Relaxed structures from a DFT study of Re on Ga's site in Ga2O3 (C2/m)

They can include metastable forms and reference structures, such as a clean host or a free molecule. Learned potentials proposed many of the starting structures, and made any amorphous part.

A periodic cell (Ga31O48Re, charge +4), relaxed in DD-RSH-CAM:
80
Lattice="7.5168 1.5199 -5.6385 -6.1282 7.5993 -0.0024 4.7396 7.5993 5.6432" pbc="T T T"
O 3.522 6.192 -5.271
Ga 5.353 5.861 -4.706
Ga 5.285 2.963 -4.615
O 7.2 3.036 -4.297
O 1.085 7.588 -4.299
Ga 8.211 4.526 -3.985
Ga 2.105 6.098 -4.019
Ga 1.942 9.112 -3.884
O 4.969 4.512 -3.474
O 4.981 1.479 -3.438
O 5.097 7.779 -3.42
O 2.547 3.079 -2.209
O 2.56 6.143 -2.241
O 8.601 7.581 -2.22
O 2.533 9.144 -2.181
O 2.523 12.14 -2.221
Ga 5.428 4.536 -1.709
Ga -0.613 6.095 -1.705
Ga -0.653 9.094 -1.695
Ga 5.496 7.581 -1.45
O 6.407 6.049 -1.418
O 0.326 7.605 -1.352
O 6.434 9.11 -1.358
O 0.255 10.623 -1.355
Ga 5.491 10.638 -1.45
O 6.414 12.175 -1.412
O 0.311 4.569 -1.34
Ga 2.134 1.607 -1.135
Ga 2.224 4.647 -1.126
Ga 8.324 6.052 -1.048
Ga 2.22 7.63 -1.034
Ga 8.352 9.084 -1.045
Ga 2.182 10.657 -1.024
O 4.074 4.588 -0.414
O 10.196 9.105 -0.366
O 4.059 13.665 -0.367
O -1.977 6.234 -0.318
O 4.074 7.618 -0.325
O -2.001 8.932 -0.318
O 4.072 10.64 -0.331
O 8.165 10.653 0.329
O 2.02 12.142 0.349
O 2.124 2.917 0.414
O 2.045 6.083 0.357
O 8.148 7.585 0.365
O 2.032 9.124 0.374
O -4 7.585 0.574
Ga -2.189 10.866 0.96
Ga 3.902 15.163 1.022
Ga 3.92 6.163 1.091
Re -2.234 7.583 1.063
Ga 3.924 9.151 1.103
Ga 3.922 12.172 1.058
O -0.318 4.539 1.34
O -0.356 7.579 1.315
O 5.866 12.181 1.339
O 5.834 6.102 1.374
O 5.858 9.135 1.39
O -0.363 10.624 1.358
Ga 0.736 6.012 1.647
Ga 0.709 9.153 1.63
Ga 6.838 10.663 1.643
Ga 0.666 12.163 1.61
Ga 6.834 7.612 1.693
O 3.576 4.612 2.204
O 3.601 7.64 2.235
O -2.418 8.896 2.226
O 3.611 10.668 2.208
O 3.589 13.675 2.212
O 1.081 9.07 3.393
O 1.12 12.116 3.395
O 1.069 15.196 3.524
Ga 4.037 7.611 4.003
Ga 4.069 10.656 3.957
Ga -2.128 12.164 3.984
O 5.018 9.132 4.309
O -1.132 13.672 4.29
Ga 0.816 10.575 4.519
Ga 0.729 13.582 4.481
O 2.686 10.62 5.204

A periodic cell (Ga31O48Re, charge +3, net moment 1 μB), relaxed in DD-RSH-CAM:
80
Lattice="7.5168 1.5199 -5.6385 -6.1282 7.5993 -0.0024 4.7396 7.5993 5.6432" pbc="T T T"
O 3.472 6.144 -5.284
Ga 5.343 5.954 -4.673
Ga 5.295 3.001 -4.612
O 7.213 3.036 -4.297
O 1.088 7.59 -4.294
Ga 8.211 4.537 -3.989
Ga 2.09 6.087 -4.006
Ga 1.95 9.113 -3.884
O 4.99 4.542 -3.466
O 4.996 1.498 -3.44
O 5.089 7.68 -3.424
O 2.546 3.081 -2.226
O 2.533 6.122 -2.225
O 8.605 7.597 -2.213
O 2.524 9.13 -2.176
O 2.523 12.144 -2.22
Ga 5.43 4.548 -1.692
Ga -0.643 6.083 -1.694
Ga -0.67 9.11 -1.684
Ga 5.469 7.589 -1.535
Ga 5.458 10.639 -1.54
O 0.3 4.562 -1.354
O 6.41 6.06 -1.39
O 6.424 9.115 -1.367
O 0.27 10.631 -1.366
O 6.411 12.168 -1.395
O 0.294 7.603 -1.34
Ga 2.153 1.616 -1.135
Ga 2.214 4.615 -1.091
Ga 8.323 6.059 -1.046
Ga 2.208 7.613 -1.029
Ga 8.335 9.096 -1.03
Ga 2.19 10.655 -1.028
O 4.079 4.572 -0.392
O 10.201 9.113 -0.369
O 4.065 13.675 -0.374
O -2.009 6.128 -0.324
O 4.08 7.605 -0.341
O -2.024 9.059 -0.321
O 4.076 10.632 -0.346
O 8.167 10.649 0.341
O 2.079 2.973 0.375
O 2.042 6.088 0.362
O 8.156 7.593 0.373
O 2.035 9.11 0.375
O 2.034 12.146 0.352
O -3.987 7.589 0.573
Ga -2.188 10.764 0.982
Ga 3.908 15.176 1.024
Ga 3.938 6.122 1.069
Re -2.222 7.59 1.056
Ga 3.936 9.13 1.08
Ga 3.923 12.163 1.052
O -0.295 4.546 1.348
O -0.373 7.588 1.299
O 5.849 12.174 1.346
O 5.847 6.094 1.387
O 5.858 9.125 1.392
O -0.318 10.631 1.356
Ga 0.731 9.167 1.649
Ga 6.825 10.659 1.635
Ga 0.682 12.162 1.619
Ga 0.746 6.012 1.657
Ga 6.836 7.607 1.695
O 3.594 4.58 2.195
O 3.612 7.614 2.22
O -2.431 9.023 2.214
O 3.611 10.648 2.204
O 3.595 13.677 2.207
O 1.089 9.079 3.412
O 1.136 12.114 3.401
O 1.089 15.197 3.523
Ga 4.04 7.603 3.993
Ga 4.054 10.647 3.966
Ga -2.113 12.16 3.978
O 5.023 9.125 4.297
O -1.116 13.673 4.286
Ga 0.758 13.578 4.495
Ga 0.806 10.594 4.558
O 2.687 10.633 5.235

A periodic cell (Ga31O48Re, charge +2, net moment 2 μB), relaxed in DD-RSH-CAM:
80
Lattice="7.5168 1.5199 -5.6385 -6.1282 7.5993 -0.0024 4.7396 7.5993 5.6432" pbc="T T T"
O 3.46 6.11 -5.262
Ga 5.342 5.964 -4.665
Ga 5.303 3.007 -4.608
O 7.216 3.041 -4.289
O 1.093 7.592 -4.284
Ga 8.208 4.548 -3.986
Ga 2.08 6.079 -3.992
Ga 2.007 9.119 -3.939
O 5.003 4.545 -3.451
O 5.078 7.669 -3.451
O 4.998 1.499 -3.443
O 2.537 3.049 -2.209
O 2.53 6.098 -2.213
O 8.613 7.602 -2.207
O 2.512 9.119 -2.193
O 2.503 12.152 -2.212
Ga 5.43 4.545 -1.67
Ga -0.653 6.064 -1.696
Ga -0.662 9.101 -1.691
Ga 5.459 7.602 -1.563
Ga 5.443 10.655 -1.61
O 0.301 4.548 -1.36
O 6.401 6.072 -1.393
O 6.415 9.127 -1.377
O 0.271 10.626 -1.362
O 6.412 12.175 -1.367
O 0.287 7.586 -1.344
Ga 2.145 1.569 -1.095
Ga 2.215 4.58 -1.066
Ga 8.319 6.069 -1.043
Ga 2.201 7.604 -1.037
Ga 8.327 9.111 -1.03
Ga 2.192 10.646 -1.036
O 4.085 4.552 -0.369
O -2.025 6.069 -0.367
O 4.077 7.603 -0.358
O 10.201 9.112 -0.369
O 4.079 10.637 -0.363
O 4.069 13.678 -0.374
O -2.014 9.043 -0.33
O 2.067 2.994 0.371
O 2.051 6.078 0.362
O 8.158 7.597 0.37
O 2.039 9.114 0.373
O 8.169 10.645 0.362
O 2.034 12.155 0.357
O -4.054 7.58 0.455
Re -2.187 7.569 1.01
Ga -2.195 10.719 1.048
Ga 3.925 12.158 1.038
Ga 3.917 15.18 1.024
Ga 3.94 6.105 1.058
Ga 3.933 9.13 1.059
O -0.291 4.562 1.355
O 5.846 6.094 1.374
O -0.293 7.615 1.352
O 5.848 9.124 1.377
O -0.297 10.646 1.364
O 5.843 12.163 1.363
Ga 0.691 12.17 1.643
Ga 0.745 6.043 1.656
Ga 6.829 7.609 1.682
Ga 0.735 9.17 1.673
Ga 6.822 10.648 1.651
O 3.597 4.586 2.21
O 3.609 7.61 2.205
O -2.467 9.115 2.209
O 3.606 10.645 2.198
O 3.605 13.672 2.197
O 1.114 9.108 3.44
O 1.122 12.144 3.427
O 1.102 15.205 3.486
Ga 4.029 7.599 3.981
Ga 4.046 10.64 3.964
Ga -2.099 12.166 3.987
O 5.01 9.118 4.287
O -1.115 13.683 4.285
Ga 0.768 13.63 4.548
Ga 0.8 10.621 4.585
O 2.691 10.627 5.249

A periodic cell (Ga31O48Re, charge +1, net moment 3 μB), relaxed in DD-RSH-CAM:
80
Lattice="7.5168 1.5199 -5.6385 -6.1282 7.5993 -0.0024 4.7396 7.5993 5.6432" pbc="T T T"
O 3.438 6.092 -5.271
Ga 5.311 3.023 -4.607
Ga 5.33 6.014 -4.607
O 7.22 3.04 -4.28
O 1.089 7.588 -4.275
Ga 8.211 4.55 -3.979
Ga 2.08 6.076 -3.985
Ga 2.029 9.113 -3.961
O 5.002 1.508 -3.445
O 4.999 4.54 -3.437
O 5.041 7.573 -3.435
O 2.511 3.05 -2.204
O 2.504 6.086 -2.202
O 8.648 7.589 -2.185
O 2.509 9.114 -2.201
O 2.516 12.148 -2.205
Ga 5.439 4.55 -1.662
Ga -0.671 6.073 -1.689
Ga -0.675 9.118 -1.685
Ga 5.452 7.589 -1.625
Ga 5.45 10.645 -1.626
O 0.282 4.554 -1.365
O 6.416 6.067 -1.366
O 6.417 9.118 -1.38
O 0.285 10.632 -1.368
O 6.412 12.169 -1.368
O 0.273 7.596 -1.34
Ga 2.153 1.551 -1.075
Ga 2.195 4.57 -1.046
Ga 8.324 6.066 -1.035
Ga 2.198 7.599 -1.037
Ga 8.326 9.113 -1.033
Ga 2.198 10.637 -1.04
O 4.089 4.56 -0.371
O -2.041 6.072 -0.378
O 4.09 7.598 -0.367
O -2.043 9.124 -0.378
O 10.208 9.117 -0.365
O 4.089 10.635 -0.369
O 4.079 13.672 -0.367
O 2.051 3.025 0.37
O 2.052 6.075 0.366
O -4.113 7.597 0.384
O 8.165 7.597 0.373
O 2.052 9.119 0.364
O 8.167 10.641 0.368
O 2.043 12.153 0.364
Ga 3.943 6.097 1.041
Re -2.183 7.599 0.984
Ga 3.941 9.123 1.043
Ga -2.188 10.702 1.032
Ga 3.931 12.156 1.038
Ga 3.922 15.188 1.029
O -0.279 4.555 1.363
O 5.848 6.085 1.375
O -0.23 7.596 1.407
O 5.849 9.119 1.371
O -0.282 10.638 1.362
O 5.842 12.16 1.365
Ga 0.739 6.046 1.677
Ga 6.829 7.602 1.671
Ga 0.738 9.147 1.673
Ga 6.82 10.643 1.658
Ga 0.696 12.162 1.65
O 3.611 4.578 2.202
O 3.607 7.606 2.196
O -2.477 9.141 2.203
O 3.609 10.64 2.196
O 3.604 13.674 2.197
O 1.121 12.152 3.434
O 1.131 9.12 3.451
O 1.108 15.201 3.462
Ga 4.026 7.602 3.974
Ga 4.034 10.642 3.972
Ga -2.098 12.161 3.981
O 5.005 9.121 4.274
O -1.124 13.682 4.276
Ga 0.802 10.635 4.601
Ga 0.765 13.649 4.563
O 2.693 10.642 5.271

A periodic cell (Ga31O48Re, net moment 2 μB), relaxed in DD-RSH-CAM:
80
Lattice="7.5168 1.5199 -5.6385 -6.1282 7.5993 -0.0024 4.7396 7.5993 5.6432" pbc="T T T"
O 3.41 6.056 -5.28
Ga 5.322 3.019 -4.605
Ga 5.334 6.024 -4.606
O 7.235 3.034 -4.274
O 1.098 7.589 -4.273
Ga 8.223 4.548 -3.977
Ga 2.08 6.072 -3.981
Ga 2.058 9.109 -3.967
O 5.01 1.508 -3.442
O 5.008 4.524 -3.438
O 5.006 7.491 -3.428
O 2.502 3.056 -2.213
O 2.488 6.082 -2.197
O 8.651 7.59 -2.179
O 2.504 9.109 -2.196
O 2.514 12.15 -2.197
Ga 5.444 4.556 -1.662
Ga -0.703 6.069 -1.668
Ga 5.437 7.586 -1.661
Ga -0.698 9.127 -1.665
Ga 5.433 10.645 -1.667
O 0.277 4.556 -1.373
O 6.403 9.117 -1.377
O 0.292 10.636 -1.371
O 6.41 12.163 -1.359
O 6.42 6.07 -1.349
O 0.256 7.597 -1.345
Ga 2.178 1.55 -1.062
Ga 2.185 4.566 -1.039
Ga 8.325 6.07 -1.033
Ga 2.184 7.596 -1.032
Ga 8.315 9.116 -1.035
Ga 2.199 10.635 -1.039
O 4.09 4.581 -0.374
O -2.058 5.974 -0.381
O 4.088 7.6 -0.368
O 10.215 9.114 -0.366
O -2.056 9.221 -0.385
O 4.09 10.633 -0.369
O 4.088 13.675 -0.369
O 2.028 3.055 0.353
O 2.048 6.084 0.367
O -4.128 7.593 0.35
O 8.173 7.6 0.377
O 2.05 9.123 0.366
O 8.167 10.627 0.372
O 2.052 12.16 0.368
Ga 3.946 6.101 1.031
Re -2.191 7.597 0.986
Ga 3.943 9.122 1.033
Ga -2.184 10.693 1.026
Ga 3.935 12.156 1.038
Ga 3.931 15.189 1.036
O -0.263 4.549 1.373
O 5.855 6.09 1.377
O -0.216 7.599 1.416
O 5.849 9.117 1.371
O -0.262 10.649 1.359
O 5.837 12.156 1.367
Ga 0.728 6.054 1.679
Ga 6.835 7.605 1.673
Ga 0.728 9.144 1.677
Ga 6.818 10.642 1.654
Ga 0.704 12.168 1.654
O 3.62 4.594 2.196
O 3.615 7.609 2.197
O -2.512 9.225 2.205
O 3.613 10.637 2.197
O 3.61 13.675 2.198
O 1.119 12.148 3.434
O 1.131 9.123 3.457
O 1.134 15.202 3.456
Ga 4.04 7.6 3.976
Ga 4.038 10.639 3.977
Ga -2.085 12.158 3.974
O 5.017 9.12 4.267
O -1.112 13.68 4.269
Ga 0.797 10.637 4.609
Ga 0.789 13.652 4.582
O 2.697 10.62 5.275
